Tetragonal Ta3TiRh2 from first principles

Ta3TiRh2 was modelled from Hf3ZrRh2 (P4mm) by replacing Zr by Ti, then replacing Hf by Ta.

Method
r2SCAN: meta-GGA DFT (our DFT code), gave the structure
HSE06: hybrid DFT (our DFT code), relaxed for itself
PET-OMat-S: machine-learned potential, relaxed for itself
LDA: plane-wave DFT (VASP), relaxed for itself

Computing times, on virtual CPUs of a shared AMD EPYC server
Method | k-points | One run
r2SCAN (our DFT code) | 11×11×4 | 49 s on 1 CPU
r2SCAN (VASP) | 11×11×4 | not given
LDA (VASP) | 11×11×4 | not given
r2SCAN+SOC (our DFT code) | 11×11×4 | 2.6 min on 2 CPUs
MS-B86bl (VASP) | 11×11×4 | not given
HSE06 (our DFT code) | 9×9×3 | 75 s on 2 CPUs
PET-OMat-S | n/a | under 1 s on 1 CPU
One run is the wall time to compute the 6-atom cell from scratch, at fixed geometry with those k-points, plus any analysis of its bands, orbitals and charges, which differs between methods.

A machine-learned potential finds that this structure, once disturbed, distorts and gains at least 9 meV per atom. HSE06 tends to make a metal's bands too wide and its moments too large, so a GGA is often nearer to measurement. The density of states is a broadened average over interpolated bands, and can be 20% or more from the value at the Fermi level itself.

Structure
The crystal is tetragonal (P4mm). Its primitive cell in POSCAR format:
Ta3TiRh2
1.0
-3.1841 0 0
0 -3.1841 0
0 0 9.6624
Ti Rh Ta
1 2 3
Direct
0.5 0.5 0.8156
0 0 0.6541
0.5 0.5 0.1532
0 0 0.9866
0 0 0.3158
0.5 0.5 0.4945

Properties
Formation energy (eV/atom): r2SCAN gives −0.381, HSE06 gives −0.468, PET-OMat-S gives −0.361, LDA gives −0.338
Volume per atom (Å³): r2SCAN gives 16.33, HSE06 gives 16.27, PET-OMat-S gives 16.62, LDA gives 15.72
Density of states at E_F (states/eV per atom): r2SCAN gives 0.78, HSE06 gives 0.55, LDA gives 0.84
Highest phonon at Γ (cm⁻¹): r2SCAN gives 266, HSE06 gives 272, PET-OMat-S gives 252

It has no band gap in r2SCAN, and the states at the Fermi level are mainly Ta d and Rh d. It has none in HSE06 either.

Stability
At 0 K, r2SCAN finds no imaginary vibration at the zone centre, though PBEsol in our DFT code finds it unstable against strain.